Relaxed structures: BaScB2O6

One point defect at a time was put into BaScB2O6: Ba vacancy; Sc-on-Ba antisite. The perfect cell has 40 atoms. Its lattice was held, and the atoms relaxed.

BaScB2O6 (R-3), relaxed in r2SCAN+D3(BJ)+SOC:
{"group": "R-3", "cell": {"a": 5.176, "c": 16.729}, "sites": [["B", "6c", 0, 0, 0.241], ["Ba", "3a", 0, 0, 0], ["O", "18f", 0.0308, 0.5304, 0.9095], ["Sc", "3b", 0, 0, 0.5]]}

A neutral Ba vacancy in BaScB2O6 (R-3), 40-atom cell, relaxed in r2SCAN:
{"group": "R-3", "cell": {"a": 10.363, "c": 16.848}, "sites": [["B", "6c", 0, 0, 0.2399], ["B", "18f", 0.0021, 0.5011, 0.2408], ["Ba", "9e", 0, 0.5, 0], ["O", "18f", 0.0177, 0.2663, 0.0931], ["O", "18f", 0.0177, 0.7518, 0.0931], ["O", "18f", 0.0754, 0.9242, 0.7573], ["O", "18f", 0.0894, 0.1791, 0.5772], ["Sc", "3b", 0, 0, 0.5], ["Sc", "9d", 0, 0.5, 0.5]]}

A neutral Ba vacancy in BaScB2O6 (R-3), 40-atom cell, relaxed in PBEsol:
{"group": "R-3", "cell": {"a": 10.327, "c": 16.749}, "sites": [["B", "6c", 0, 0, 0.2405], ["B", "18f", 0.0023, 0.5012, 0.2414], ["Ba", "9e", 0, 0.5, 0], ["O", "18f", 0.0167, 0.2663, 0.0926], ["O", "18f", 0.0169, 0.7506, 0.0927], ["O", "18f", 0.0759, 0.9237, 0.7567], ["O", "18f", 0.0889, 0.911, 0.5779], ["Sc", "3b", 0, 0, 0.5], ["Sc", "9d", 0, 0.5, 0.5]]}

A neutral Ba vacancy in BaScB2O6 (R-3), 40-atom cell, relaxed in r2SCAN+D3(BJ)+SOC:
{"group": "R-3", "cell": {"a": 10.351, "c": 16.729}, "sites": [["B", "6c", 0, 0, 0.2401], ["B", "18f", 0.0019, 0.5009, 0.2413], ["Ba", "9e", 0, 0.5, 0], ["O", "18f", 0.0174, 0.7516, 0.0925], ["O", "18f", 0.0176, 0.2659, 0.0927], ["O", "18f", 0.0756, 0.1513, 0.757], ["O", "18f", 0.0895, 0.1793, 0.5774], ["Sc", "3b", 0, 0, 0.5], ["Sc", "9d", 0, 0.5, 0.5]]}

A neutral Sc-on-Ba antisite in BaScB2O6 (R-3), 40-atom cell, relaxed in r2SCAN:
{"group": "R-3", "cell": {"a": 10.363, "c": 16.848}, "sites": [["B", "6c", 0, 0, 0.237], ["B", "18f", 0.0123, 0.5031, 0.7586], ["Ba", "9e", 0, 0.5, 0], ["O", "18f", 0.017, 0.3001, 0.1002], ["O", "18f", 0.023, 0.8256, 0.0778], ["O", "18f", 0.0468, 0.8975, 0.7605], ["O", "18f", 0.061, 0.1996, 0.5706], ["Sc", "3a", 0, 0, 0], ["Sc", "3b", 0, 0, 0.5], ["Sc", "9d", 0, 0.5, 0.5]]}

A neutral Sc-on-Ba antisite in BaScB2O6 (R-3), 40-atom cell, relaxed in PBEsol:
{"group": "R-3", "cell": {"a": 10.327, "c": 16.749}, "sites": [["B", "6c", 0, 0, 0.237], ["B", "18f", 0.0123, 0.5032, 0.7584], ["Ba", "9e", 0, 0.5, 0], ["O", "18f", 0.0163, 0.3012, 0.0994], ["O", "18f", 0.0224, 0.8265, 0.0779], ["O", "18f", 0.0444, 0.8947, 0.7605], ["O", "18f", 0.0595, 0.1991, 0.5707], ["Sc", "3a", 0, 0, 0], ["Sc", "3b", 0, 0, 0.5], ["Sc", "9d", 0, 0.5, 0.5]]}

A neutral Sc-on-Ba antisite in BaScB2O6 (R-3), 40-atom cell, relaxed in r2SCAN+D3(BJ)+SOC:
{"group": "R-3", "cell": {"a": 10.351, "c": 16.729}, "sites": [["B", "6c", 0, 0, 0.2376], ["B", "18f", 0.0123, 0.5036, 0.7585], ["Ba", "9e", 0, 0.5, 0], ["O", "18f", 0.0173, 0.3001, 0.1001], ["O", "18f", 0.0224, 0.8253, 0.0778], ["O", "18f", 0.0474, 0.8979, 0.7599], ["O", "18f", 0.0605, 0.1996, 0.5707], ["Sc", "3a", 0, 0, 0], ["Sc", "3b", 0, 0, 0.5], ["Sc", "9d", 0, 0.5, 0.5]]}
